Relaxed structures: Y3ScIn4

Films of Y3ScIn4 with (110) faces were cut to different thicknesses. Each has the bulk's composition, and bare surfaces. The in-plane lattice was held at the bulk's, and all atoms relaxed.

Y3ScIn4 (P4/mmm), relaxed in r2SCAN+rVV10:
{"group": "P4/mmm", "cell": {"a": 3.668, "c": 14.904}, "sites": [["In", "2h", 0.5, 0.5, 0.13], ["In", "2h", 0.5, 0.5, 0.3892], ["Sc", "1b", 0, 0, 0.5], ["Y", "1a", 0, 0, 0], ["Y", "2g", 0, 0, 0.2593]]}

The (110) surface of Y3ScIn4 (P4/mmm), 5.1 Å film, relaxed in r2SCAN:
16
Lattice="14.9826 0 0 0 5.2101 0 0 0 15.5716" pbc="T T F"
Y 0 2.605 6.274
Y 3.908 2.605 6.328
Y 11.075 2.605 6.328
Sc 7.491 2.605 6.385
In 5.832 0 6.489
In 9.151 0 6.489
In 1.931 0 6.629
In 13.052 0 6.629
In 1.931 2.605 8.942
In 13.052 2.605 8.942
In 5.832 2.605 9.083
In 9.151 2.605 9.083
Y 3.908 0 9.243
Sc 7.491 0 9.186
Y 11.075 0 9.243
Y 0 0 9.298

The (110) surface of Y3ScIn4 (P4/mmm), 5.1 Å film, relaxed in PBEsol:
16
Lattice="14.8139 0 0 0 5.1432 0 0 0 15.5716" pbc="T T F"
Y 0 2.572 6.242
Sc 7.407 2.572 6.349
Y 3.832 2.572 6.362
Y 10.982 2.572 6.362
In 5.764 0 6.563
In 9.049 0 6.563
In 1.863 0 6.654
In 12.951 0 6.654
In 1.863 2.572 8.918
In 12.951 2.572 8.918
In 5.764 2.572 9.009
In 9.049 2.572 9.009
Y 3.832 0 9.21
Sc 7.407 0 9.223
Y 10.982 0 9.21
Y 0 0 9.329

The (110) surface of Y3ScIn4 (P4/mmm), 7.7 Å film, relaxed in r2SCAN:
24
Lattice="14.9826 0 0 0 5.2101 0 0 0 18.1433" pbc="T T F"
In 5.877 0 6.296
In 9.105 0 6.296
In 1.943 0 6.405
In 13.039 0 6.405
Y 3.899 2.605 6.355
Y 11.084 2.605 6.355
Y 0 2.605 6.483
Sc 7.491 2.605 6.599
Y 0 0 9.072
Y 3.917 0 9.072
Sc 7.491 0 9.072
Y 11.065 0 9.072
In 2.004 2.605 9.072
In 5.76 2.605 9.072
In 9.223 2.605 9.072
In 12.979 2.605 9.072
Sc 7.491 2.605 11.544
In 1.943 0 11.739
In 13.039 0 11.739
Y 0 2.605 11.661
In 5.877 0 11.847
In 9.105 0 11.847
Y 3.899 2.605 11.788
Y 11.084 2.605 11.788

The (110) surface of Y3ScIn4 (P4/mmm), 7.7 Å film, relaxed in PBEsol:
24
Lattice="14.8139 0 0 0 5.1432 0 0 0 18.1433" pbc="T T F"
In 5.797 0 6.355
In 9.017 0 6.355
Y 3.85 2.572 6.412
Y 10.964 2.572 6.412
In 1.915 0 6.452
In 12.899 0 6.452
Y 0 2.572 6.516
Sc 7.407 2.572 6.602
Y 0 0 9.072
Y 3.869 0 9.072
Sc 7.407 0 9.072
Y 10.945 0 9.072
In 1.971 2.572 9.072
In 5.706 2.572 9.072
In 9.107 2.572 9.072
In 12.843 2.572 9.072
Sc 7.407 2.572 11.542
Y 0 2.572 11.627
In 1.915 0 11.691
In 12.899 0 11.691
Y 3.85 2.572 11.731
Y 10.964 2.572 11.731
In 5.797 0 11.788
In 9.017 0 11.788

The (110) surface of Y3ScIn4 (P4/mmm), 10.3 Å film, relaxed in r2SCAN:
32
Lattice="14.9826 0 0 0 5.2101 0 0 0 20.7149" pbc="T T F"
Y 3.896 2.605 6.345
Y 11.086 2.605 6.345
In 5.847 0 6.383
In 9.136 0 6.383
Y 0 2.605 6.355
Sc 7.491 2.605 6.443
In 1.931 0 6.451
In 13.052 0 6.451
In 1.958 2.605 8.944
In 13.024 2.605 8.944
In 5.815 2.605 8.979
In 9.168 2.605 8.979
Y 0 0 9.142
Y 3.876 0 9.097
Sc 7.491 0 9.126
Y 11.107 0 9.097
Y 0 2.605 11.573
Y 3.876 2.605 11.618
Sc 7.491 2.605 11.589
Y 11.107 2.605 11.618
In 5.815 0 11.736
In 9.168 0 11.736
In 1.958 0 11.77
In 13.024 0 11.77
Sc 7.491 0 14.272
In 1.931 2.605 14.263
In 5.847 2.605 14.332
In 9.136 2.605 14.332
In 13.052 2.605 14.263
Y 0 0 14.36
Y 3.896 0 14.37
Y 11.086 0 14.37

The (110) surface of Y3ScIn4 (P4/mmm), 10.3 Å film, relaxed in PBEsol:
32
Lattice="14.8139 0 0 0 5.1432 0 0 0 20.7149" pbc="T T F"
Y 0 2.572 6.384
Y 3.838 2.572 6.394
Sc 7.407 2.572 6.448
Y 10.976 2.572 6.394
In 1.899 0 6.524
In 5.77 0 6.487
In 9.044 0 6.487
In 12.915 0 6.524
In 1.926 2.572 8.945
In 12.888 2.572 8.945
In 5.745 2.572 8.967
In 9.069 2.572 8.967
Y 3.826 0 9.136
Y 10.988 0 9.136
Y 0 0 9.17
Sc 7.407 0 9.177
Y 0 2.572 11.545
Sc 7.407 2.572 11.538
Y 3.826 2.572 11.578
Y 10.988 2.572 11.578
In 5.745 0 11.748
In 9.069 0 11.748
In 1.926 0 11.77
In 12.888 0 11.77
In 1.899 2.572 14.191
In 5.77 2.572 14.228
In 9.044 2.572 14.228
In 12.915 2.572 14.191
Y 0 0 14.331
Y 3.838 0 14.32
Sc 7.407 0 14.266
Y 10.976 0 14.32

The (110) surface of Y3ScIn4 (P4/mmm), 12.9 Å film, relaxed in r2SCAN:
40
Lattice="14.9826 0 0 0 5.2101 0 0 0 23.2866" pbc="T T F"
In 5.856 0 6.314
In 9.127 0 6.314
Y 0 2.605 6.34
Y 3.909 2.605 6.347
Y 11.074 2.605 6.347
In 1.946 0 6.394
In 13.036 0 6.394
Sc 7.491 2.605 6.488
Y 3.891 0 9.044
Y 11.092 0 9.044
In 1.951 2.605 8.966
In 5.811 2.605 9.03
In 9.171 2.605 9.03
In 13.032 2.605 8.966
Y 0 0 9.07
Sc 7.491 0 9.062
In 1.942 0 11.643
In 5.812 0 11.643
In 9.17 0 11.643
In 13.041 0 11.643
Y 0 2.605 11.643
Y 3.83 2.605 11.643
Sc 7.491 2.605 11.643
Y 11.153 2.605 11.643
Y 0 0 14.216
Y 3.891 0 14.242
Sc 7.491 0 14.225
Y 11.092 0 14.242
In 1.951 2.605 14.321
In 5.811 2.605 14.256
In 9.171 2.605 14.256
In 13.032 2.605 14.321
Sc 7.491 2.605 16.798
In 1.946 0 16.893
In 13.036 0 16.893
Y 0 2.605 16.947
Y 3.909 2.605 16.939
Y 11.074 2.605 16.939
In 5.856 0 16.973
In 9.127 0 16.973

The (110) surface of Y3ScIn4 (P4/mmm), 12.9 Å film, relaxed in PBEsol:
40
Lattice="14.8139 0 0 0 5.1432 0 0 0 23.2866" pbc="T T F"
In 5.777 0 6.414
In 9.037 0 6.414
Y 0 2.572 6.403
Y 3.854 2.572 6.42
Y 10.96 2.572 6.42
In 1.917 0 6.482
In 12.897 0 6.482
Sc 7.407 2.572 6.535
In 1.922 2.572 8.998
In 12.892 2.572 8.998
Y 0 0 9.109
Y 3.84 0 9.088
Sc 7.407 0 9.101
Y 10.974 0 9.088
In 5.74 2.572 9.056
In 9.073 2.572 9.056
In 1.917 0 11.643
In 5.742 0 11.643
In 9.072 0 11.643
In 12.897 0 11.643
Y 0 2.572 11.643
Y 3.788 2.572 11.643
Sc 7.407 2.572 11.643
Y 11.026 2.572 11.643
Y 0 0 14.177
Y 3.84 0 14.199
Sc 7.407 0 14.186
Y 10.974 0 14.199
In 5.74 2.572 14.23
In 9.073 2.572 14.23
In 1.922 2.572 14.288
In 12.892 2.572 14.288
In 1.917 0 16.805
In 12.897 0 16.805
Sc 7.407 2.572 16.751
In 5.777 0 16.872
In 9.037 0 16.872
Y 0 2.572 16.884
Y 3.854 2.572 16.866
Y 10.96 2.572 16.866

The (110) surface of Y3ScIn4 (P4/mmm), 12.9 Å film, relaxed in r2SCAN+rVV10:
40
Lattice="14.915 0 0 0 5.1857 0 0 0 23.2866" pbc="T T F"
Y 0 2.593 6.347
In 1.935 0 6.423
In 5.825 0 6.351
In 9.09 0 6.351
In 12.98 0 6.423
Y 3.886 2.593 6.356
Y 11.029 2.593 6.356
Sc 7.457 2.593 6.497
In 1.94 2.593 8.973
In 5.784 2.593 9.037
In 9.131 2.593 9.037
In 12.975 2.593 8.973
Y 0 0 9.084
Y 3.871 0 9.058
Sc 7.457 0 9.074
Y 11.044 0 9.058
In 1.933 0 11.643
In 5.786 0 11.643
In 9.129 0 11.643
In 12.982 0 11.643
Y 0 2.593 11.643
Y 3.812 2.593 11.643
Sc 7.457 2.593 11.643
Y 11.102 2.593 11.643
Y 0 0 14.203
Y 3.871 0 14.228
Sc 7.457 0 14.213
Y 11.044 0 14.228
In 5.784 2.593 14.25
In 9.131 2.593 14.25
In 1.94 2.593 14.314
In 12.975 2.593 14.314
Sc 7.457 2.593 16.79
In 1.935 0 16.863
In 5.825 0 16.936
In 9.09 0 16.936
In 12.98 0 16.863
Y 0 2.593 16.94
Y 3.886 2.593 16.93
Y 11.029 2.593 16.93
